Relaxed structures: TiCoGe

The crystal structure of TiCoGe was changed from P-62m to P63mc or P63/mmc. The composition was held, and the atoms and the lattice relaxed within each structure's symmetry.

TiCoGe (P-62m), spin-polarized, relaxed in LDA (VASP):
{"group": "P-62m", "cell": {"a": 6.041, "c": 3.701}, "sites": [["Co", "3g", 0, 0.7589, 0.5], ["Ge", "1a", 0, 0, 0], ["Ge", "2d", "1/3", "2/3", 0.5], ["Ti", "3f", 0, 0.4328, 0]]}

TiCoGe (P-62m), spin-polarized, relaxed in r2SCAN (our DFT code) (doubtful):
{"group": "P-62m", "cell": {"a": 6.441, "c": 3.462}, "sites": [["Co", "3g", 0, 0.7468, 0.5], ["Ge", "1a", 0, 0, 0], ["Ge", "2d", "1/3", "2/3", 0.5], ["Ti", "3f", 0, 0.4102, 0]]}

TiCoGe (P-62m), spin-polarized, relaxed in TM (VASP):
{"group": "P-62m", "cell": {"a": 6.113, "c": 3.718}, "sites": [["Co", "3g", 0, 0.7581, 0.5], ["Ge", "1a", 0, 0, 0], ["Ge", "2d", "1/3", "2/3", 0.5], ["Ti", "3f", 0, 0.4313, 0]]}

TiCoGe (P63mc), relaxed in LDA (VASP):
{"group": "P6_3mc", "cell": {"a": 3.937, "c": 5.939}, "sites": [["Co", "2b", "1/3", "2/3", 0.1687], ["Ge", "2b", "1/3", "2/3", 0.7623], ["Ti", "2a", 0, 0, 0.0005]]}

TiCoGe (P63mc), relaxed in TM (VASP):
{"group": "P6_3mc", "cell": {"a": 3.991, "c": 5.893}, "sites": [["Co", "2b", "1/3", "2/3", 0.1767], ["Ge", "2b", "1/3", "2/3", 0.7584], ["Ti", "2a", 0, 0, 0.4965]]}

TiCoGe (P63mc), relaxed in HSE06 (our DFT code):
{"group": "P6_3mc", "cell": {"a": 3.949, "c": 6.053}, "sites": [["Co", "2b", "1/3", "2/3", 0.1661], ["Ge", "2b", "1/3", "2/3", 0.7635], ["Ti", "2a", 0, 0, 0.0019]]}

TiCoGe (P63/mmc), unstable to distortion according to a learned potential, relaxed in LDA (VASP):
{"group": "P6_3/mmc", "cell": {"a": 4.086, "c": 5.272}, "sites": [["Co", "2c", "1/3", "2/3", 0.25], ["Ge", "2d", "1/3", "2/3", 0.75], ["Ti", "2a", 0, 0, 0]]}

TiCoGe (P63/mmc), unstable to distortion according to a learned potential, relaxed in r2SCAN (our DFT code):
{"group": "P6_3/mmc", "cell": {"a": 4.124, "c": 5.375}, "sites": [["Co", "2c", "1/3", "2/3", 0.25], ["Ge", "2d", "1/3", "2/3", 0.75], ["Ti", "2a", 0, 0, 0]]}

TiCoGe (P63/mmc), unstable to distortion according to a learned potential, relaxed in TM (VASP):
{"group": "P6_3/mmc", "cell": {"a": 4.12, "c": 5.351}, "sites": [["Co", "2c", "1/3", "2/3", 0.25], ["Ge", "2d", "1/3", "2/3", 0.75], ["Ti", "2a", 0, 0, 0]]}

TiCoGe (P63/mmc), unstable to distortion according to a learned potential, relaxed in HSE06 (our DFT code):
{"group": "P6_3/mmc", "cell": {"a": 4.148, "c": 5.235}, "sites": [["Co", "2c", "1/3", "2/3", 0.25], ["Ge", "2d", "1/3", "2/3", 0.75], ["Ti", "2a", 0, 0, 0]]}
